Relaxed structures: ZrTi3Si4

In ZrTi3Si4, one Si atom in 16 (site 3 of 3) was replaced by Al, Ni or As. All runs used one cell of 32 atoms, in which the atoms and the lattice relaxed.

ZrTi3Si4 (Cmc21), relaxed in PBE:
{"group": "Cmc2_1", "cell": {"a": 7.376, "b": 10.201, "c": 6.679}, "sites": [["Si", "4a", 0, 0.2015, 0.0469], ["Si", "4a", 0, 0.3045, 0.5414], ["Si", "8b", 0.2432, 0.4458, 0.4563], ["Ti", "4a", 0, 0.4396, 0.1758], ["Ti", "8b", 0.2483, 0.3116, 0.8237], ["Zr", "4a", 0, 0.061, 0.6759]]}

Al substituting for Si (site 3 of 3) in ZrTi3Si4 (Cmc21), 1 in 16, relaxed in PBE:
32
Lattice="-7.3964 0 0 3.6982 -5.1183 6.6979 3.6982 5.1115 6.6927" pbc="T T T"
Zr -3.698 0.617 2.169
Ti 0 0.597 2.182
Si -3.698 -2.073 3.065
Si 0 -2.003 3.053
Si -1.795 -0.558 3.635
Si 1.795 -0.558 3.635
Ti -1.818 -3.197 4.5
Ti 1.818 -3.197 4.5
Ti -1.831 1.925 4.533
Ti 1.831 1.925 4.533
Zr -3.698 -0.563 5.493
Ti 0 -0.627 5.515
Al -3.698 -3.078 6.415
Si 0 -3.066 6.387
Si 0 1.995 6.423
Si -3.698 2.071 6.397
Si -1.898 -4.565 6.983
Si 1.898 -4.565 6.983
Si -1.795 0.555 6.988
Si 1.795 0.555 6.988
Ti -1.793 -1.915 7.902
Ti 1.793 -1.915 7.902
Ti -1.847 3.182 7.883
Ti 1.847 3.182 7.883
Ti 0 0.607 8.871
Zr 3.698 0.613 8.86
Si 3.698 -2.082 9.703
Si 0 -2.013 9.787
Si 1.802 -0.569 10.335
Si 5.594 -0.569 10.335
Ti 0 -0.644 12.209
Zr 3.698 -0.639 12.209

Ni substituting for Si (site 3 of 3) in ZrTi3Si4 (Cmc21), 1 in 16, relaxed in PBE:
32
Lattice="-7.3349 0 0 3.6675 -5.0997 6.7118 3.6675 5.105 6.7159" pbc="T T T"
Zr -3.667 0.628 2.144
Ti 0 0.605 2.211
Si -3.667 -2.059 3.038
Si 0 -2 3.082
Si -1.794 -0.555 3.654
Si 1.794 -0.555 3.654
Ti -1.821 1.923 4.542
Ti 1.821 1.923 4.542
Ti -1.867 -3.187 4.55
Ti 1.867 -3.187 4.55
Ti 0 -0.632 5.53
Zr -3.667 -0.678 5.555
Si 0 -3.051 6.404
Si -3.667 2.049 6.404
Si 0 2.006 6.434
Ni -3.667 -3.135 6.516
Si -1.937 -4.483 6.97
Si 1.937 -4.483 6.97
Si -1.785 0.558 6.996
Si 1.785 0.558 6.996
Ti -1.825 -1.91 7.897
Ti 1.825 -1.91 7.897
Ti -1.846 3.201 7.888
Ti 1.846 3.201 7.888
Ti 0 0.619 8.885
Zr 3.667 0.628 8.885
Si 3.667 -2.05 9.747
Si 0 -1.995 9.789
Si 1.785 -0.553 10.364
Si 5.55 -0.553 10.364
Ti 0 -0.643 12.234
Zr 3.667 -0.602 12.254

As substituting for Si (site 3 of 3) in ZrTi3Si4 (Cmc21), 1 in 16, relaxed in PBE:
32
Lattice="-7.4068 0 0 3.7034 -5.103 6.6773 3.7034 5.1007 6.6756" pbc="T T T"
Zr -3.703 0.632 2.18
Ti 0 0.622 2.154
Si -3.703 -2.048 3.018
Si 0 -1.988 3.052
Si -1.796 -0.555 3.627
Si 1.796 -0.555 3.627
Ti -1.845 -3.178 4.497
Ti 1.845 -3.178 4.497
Ti -1.838 1.924 4.516
Ti 1.838 1.924 4.516
Zr -3.703 -0.592 5.484
Ti 0 -0.619 5.503
As -3.703 -3.076 6.371
Si 0 -3.053 6.364
Si 0 1.988 6.399
Si -3.703 2.06 6.36
Si -1.863 -4.595 6.996
Si 1.863 -4.595 6.996
Si -1.8 0.547 6.968
Si 1.8 0.547 6.968
Ti -1.822 -1.921 7.866
Ti 1.822 -1.921 7.866
Ti -1.865 3.165 7.856
Ti 1.865 3.165 7.856
Ti 0 0.615 8.841
Zr 3.703 0.619 8.839
Si 3.703 -2.052 9.707
Si 0 -1.987 9.754
Si 1.8 -0.551 10.306
Si 5.607 -0.551 10.306
Ti 0 -0.607 12.186
Zr 3.703 -0.63 12.172

As substituting for Si (site 3 of 3) in ZrTi3Si4 (Cmc21), 1 in 16, relaxed in r2SCAN:
32
Lattice="-7.3783 0 0 3.6892 -5.0852 6.6539 3.6892 5.0838 6.6529" pbc="T T T"
Ti 0 0.621 2.149
Zr -3.689 0.633 2.174
Si -3.689 -2.036 3.006
Si 0 -1.975 3.042
Si -1.79 -0.561 3.613
Si 1.79 -0.561 3.613
Ti -1.84 -3.169 4.48
Ti 1.84 -3.169 4.48
Ti -1.831 1.916 4.5
Ti 1.831 1.916 4.5
Zr -3.689 -0.595 5.467
Ti 0 -0.617 5.485
As -3.689 -3.073 6.35
Si 0 -3.046 6.343
Si -3.689 2.047 6.339
Si 0 1.976 6.378
Si -1.794 0.553 6.942
Si 1.794 0.553 6.942
Si -1.857 -4.57 6.969
Si 1.857 -4.57 6.969
Ti -1.816 -1.912 7.84
Ti 1.816 -1.912 7.84
Ti -1.859 3.158 7.828
Ti 1.859 3.158 7.828
Ti 0 0.614 8.81
Zr 3.689 0.621 8.811
Si 0 -1.974 9.721
Si 3.689 -2.039 9.677
Si 1.793 -0.556 10.269
Si 5.585 -0.556 10.269
Ti 0 -0.607 12.143
Zr 3.689 -0.628 12.132
